Monoclinic Lu3InN4 from first principles

This crystal was derived from Sc3InN4 (C2/m; itself made from ScN by substitution) by replacing Sc by Lu, then rearranging the Lu and In atoms into a pattern of space group C2/c.

The geometry is from PBEsol (our DFT code, 420 eV cutoff) under symmetry constraints. Single-point runs followed with r2SCAN+rVV10 (our DFT code). Values from the machine-learned potential PET-MAD-S 1.6 follow a separate relaxation.

Computing times, on virtual CPUs of a shared Intel Xeon (Granite Rapids) server
Method | k-points | One run
PBEsol (our DFT code) | 4×4×4 | 2.1 min on 1 CPU
r2SCAN+rVV10 (our DFT code) | 4×4×4 | 3.2 min on 2 CPUs
PET-MAD-S 1.6 | n/a | under 1 s on 1 CPU
One run is the wall time to compute the 16-atom cell from scratch, at fixed geometry with those k-points, plus any analysis of its bands, orbitals and charges, which differs between methods.

The crystal is monoclinic (C2/c). Its primitive cell in POSCAR format:
Lu3InN4
1.0
-5.516 1.6757 -0.0106
1.017 3.312 -5.6841
0.981 -3.3144 -5.6536
N Lu In
8 6 2
Direct
0.7404 0.8684 0.7399
0.7526 0.3757 0.2509
0.7462 0.8687 0.2485
0.7469 0.3754 0.7422
0.2462 0.1222 0.2485
0.2404 0.6312 0.7399
0.2469 0.1219 0.7422
0.2526 0.6129 0.2509
0.9941 0.9974 0.4926
0.9965 0.4942 0.9954
0.4989 0.2467 0.4982
0.4965 0.7499 0.9954
0.4941 0.7495 0.4926
0.9989 0.4945 0.4982
0.4965 0.2501 0.9954
0.9965 0.9939 0.9954

At 0 K, PET-MAD-S 1.6 finds no imaginary vibration at the zone centre.

Method | Band gap (eV) | Formation energy (eV/atom) | Volume per atom (Å³) | Bulk modulus (GPa)
PBEsol | 0.91 | −1.387 | 12.97 | n/a
PET-MAD-S 1.6 | n/a | −1.590 | 12.99 | 166
r2SCAN+rVV10 | 1.37 | n/a | n/a | n/a

In PBEsol the gap is indirect; the valence edge is mainly N p; the conduction edge is mainly Lu d. In VASP, PBEsol gives a band gap of 1.27 eV and a formation energy of −1.519 eV/atom.